Relaxed structures: La5Ag4Sn

Shear strain was applied to La5Ag4Sn between [110] and [001]. The strain is the decrease of the right angle between them, in hundredths of a radian. Only the atoms relaxed in the strained cells.

La5Ag4Sn (P4/mmm), relaxed in BLYP (SIESTA):
{"group": "P4/mmm", "cell": {"a": 3.896, "c": 19.697}, "sites": [["Ag", "2h", 0.5, 0.5, 0.0985], ["Ag", "2h", 0.5, 0.5, 0.2883], ["La", "1a", 0, 0, 0], ["La", "2g", 0, 0, 0.1952], ["La", "2g", 0, 0, 0.3923], ["Sn", "1d", 0.5, 0.5, 0.5]]}

La5Ag4Sn (P4/mmm), +1.12% shear strain between [110] and [001], relaxed in r2SCAN (our DFT code):
{"group": "C2/m", "cell": {"a": 5.422, "b": 5.422, "c": 19.299, "beta": 90.64}, "sites": [["Ag", "4i", 0.0006, 0.5, 0.0981], ["Ag", "4i", 0.0018, 0.5, 0.2907], ["La", "2a", 0, 0, 0], ["La", "4i", 0.0011, 0, 0.3947], ["La", "4i", 0.0011, 0, 0.1969], ["Sn", "2d", 0, 0.5, 0.5]]}

La5Ag4Sn (P4/mmm), +1.12% shear strain between [110] and [001], relaxed in PBEsol (our DFT code):
{"group": "C2/m", "cell": {"a": 5.273, "b": 5.272, "c": 19.374, "beta": 90.64}, "sites": [["Ag", "4i", 0.0001, 0.5, 0.0983], ["Ag", "4i", 0.0007, 0.5, 0.2903], ["La", "2a", 0, 0, 0], ["La", "4i", 0, 0, 0.3932], ["La", "4i", 0.0003, 0, 0.1959], ["Sn", "2d", 0, 0.5, 0.5]]}

La5Ag4Sn (P4/mmm), +1.12% shear strain between [110] and [001], relaxed in BLYP (SIESTA):
{"group": "C2/m", "cell": {"a": 5.511, "b": 5.51, "c": 19.698, "beta": 90.64}, "sites": [["Ag", "4i", 0.0009, 0.5, 0.0984], ["Ag", "4i", 0.0024, 0.5, 0.2884], ["La", "2a", 0, 0, 0], ["La", "4i", 0.0009, 0, 0.1952], ["La", "4i", 0.0023, 0, 0.3923], ["Sn", "2d", 0, 0.5, 0.5]]}

La5Ag4Sn (P4/mmm), +2.25% shear strain between [110] and [001], relaxed in r2SCAN (our DFT code):
{"group": "C2/m", "cell": {"a": 5.423, "b": 5.422, "c": 19.3, "beta": 91.29}, "sites": [["Ag", "4i", 0.0012, 0.5, 0.0981], ["Ag", "4i", 0.0035, 0.5, 0.2907], ["La", "2a", 0, 0, 0], ["La", "4i", 0.0021, 0, 0.3947], ["La", "4i", 0.0022, 0, 0.1968], ["Sn", "2d", 0, 0.5, 0.5]]}

La5Ag4Sn (P4/mmm), +2.25% shear strain between [110] and [001], relaxed in PBEsol (our DFT code):
{"group": "C2/m", "cell": {"a": 5.273, "b": 5.272, "c": 19.375, "beta": 91.29}, "sites": [["Ag", "4i", 0.0002, 0.5, 0.0983], ["Ag", "4i", 0.0014, 0.5, 0.2903], ["La", "2a", 0, 0, 0], ["La", "4i", 0, 0, 0.6068], ["La", "4i", 0.0006, 0, 0.1959], ["Sn", "2d", 0, 0.5, 0.5]]}

La5Ag4Sn (P4/mmm), +2.25% shear strain between [110] and [001], relaxed in BLYP (SIESTA):
{"group": "C2/m", "cell": {"a": 5.511, "b": 5.51, "c": 19.699, "beta": 91.29}, "sites": [["Ag", "4i", 0.0007, 0.5, 0.0984], ["Ag", "4i", 0.0041, 0.5, 0.2883], ["La", "2a", 0, 0, 0], ["La", "4i", 0.0017, 0, 0.1951], ["La", "4i", 0.0022, 0, 0.3923], ["Sn", "2d", 0, 0.5, 0.5]]}

La5Ag4Sn (P4/mmm), +3.38% shear strain between [110] and [001], relaxed in r2SCAN (our DFT code):
{"group": "C2/m", "cell": {"a": 5.423, "b": 5.422, "c": 19.301, "beta": 91.94}, "sites": [["Ag", "4i", 0.0018, 0.5, 0.0981], ["Ag", "4i", 0.0051, 0.5, 0.2906], ["La", "2a", 0, 0, 0], ["La", "4i", 0.0029, 0, 0.3947], ["La", "4i", 0.0033, 0, 0.1968], ["Sn", "2d", 0, 0.5, 0.5]]}

La5Ag4Sn (P4/mmm), +3.38% shear strain between [110] and [001], relaxed in PBEsol (our DFT code):
{"group": "C2/m", "cell": {"a": 5.273, "b": 5.272, "c": 19.376, "beta": 91.94}, "sites": [["Ag", "4i", 0.0002, 0.5, 0.0983], ["Ag", "4i", 0.002, 0.5, 0.2903], ["La", "2a", 0, 0, 0], ["La", "4i", 0.0002, 0, 0.6068], ["La", "4i", 0.0008, 0, 0.1959], ["Sn", "2d", 0, 0.5, 0.5]]}

La5Ag4Sn (P4/mmm), +3.38% shear strain between [110] and [001], relaxed in BLYP (SIESTA):
{"group": "C2/m", "cell": {"a": 5.511, "b": 5.51, "c": 19.7, "beta": 91.94}, "sites": [["Ag", "4i", 0.0007, 0.5, 0.0985], ["Ag", "4i", 0.0056, 0.5, 0.2881], ["La", "2a", 0, 0, 0], ["La", "4i", 0.0031, 0, 0.1951], ["La", "4i", 0.0038, 0, 0.3923], ["Sn", "2d", 0, 0.5, 0.5]]}
